Relaxed structures: Ba2NbTiO6

Biaxial strain was applied to Ba2NbTiO6 in the (110) plane. Positive strain is tensile. The atoms and the rest of the lattice relaxed, so that the only stress is the imposed one.

Ba2NbTiO6 (P4/mmm), -2% biaxial strain in the (110) plane, relaxed in PBEsol (VASP):
{"group": "Cmmm", "cell": {"a": 5.596, "b": 5.79, "c": 7.905}, "sites": [["Ba", "4l", 0, 0.5, 0.2596], ["Nb", "2a", 0, 0, 0], ["O", "4e", 0.25, 0.25, 0], ["O", "4f", 0.25, 0.25, 0.5], ["O", "4k", 0, 0, 0.2511], ["Ti", "2d", 0, 0, 0.5]]}

Ba2NbTiO6 (P4/mmm), -1% biaxial strain in the (110) plane, relaxed in PBEsol (VASP):
{"group": "Cmmm", "cell": {"a": 5.653, "b": 5.75, "c": 7.986}, "sites": [["Ba", "4l", 0, 0.5, 0.2597], ["Nb", "2a", 0, 0, 0], ["O", "4e", 0.25, 0.25, 0], ["O", "4f", 0.25, 0.25, 0.5], ["O", "4k", 0, 0, 0.2506], ["Ti", "2d", 0, 0, 0.5]]}

Ba2NbTiO6 (P4/mmm), +1% biaxial strain in the (110) plane, relaxed in PBEsol (VASP):
{"group": "Cmmm", "cell": {"a": 5.672, "b": 5.768, "c": 8.147}, "sites": [["Ba", "4l", 0, 0.5, 0.2399], ["Nb", "2d", 0, 0, 0.5], ["O", "4e", 0.25, 0.25, 0], ["O", "4f", 0.25, 0.25, 0.5], ["O", "4k", 0, 0, 0.2507], ["Ti", "2a", 0, 0, 0]]}

Ba2NbTiO6 (P4/mmm), +2% biaxial strain in the (110) plane, relaxed in PBEsol (VASP):
{"group": "Cmmm", "cell": {"a": 5.636, "b": 5.825, "c": 8.228}, "sites": [["Ba", "4l", 0, 0.5, 0.2396], ["Nb", "2d", 0, 0, 0.5], ["O", "4e", 0.25, 0.25, 0], ["O", "4f", 0.25, 0.25, 0.5], ["O", "4k", 0, 0, 0.2514], ["Ti", "2a", 0, 0, 0]]}

Ba2NbTiO6 (P4/mmm), +2% biaxial strain in the (110) plane, other dimensions held, relaxed in PBEsol (VASP):
{"group": "Cmmm", "cell": {"a": 5.71, "b": 5.825, "c": 8.228}, "sites": [["Ba", "4l", 0, 0.5, 0.2396], ["Nb", "2d", 0, 0, 0.5], ["O", "4e", 0.25, 0.25, 0], ["O", "4f", 0.25, 0.25, 0.5], ["O", "4k", 0, 0, 0.2516], ["Ti", "2a", 0, 0, 0]]}
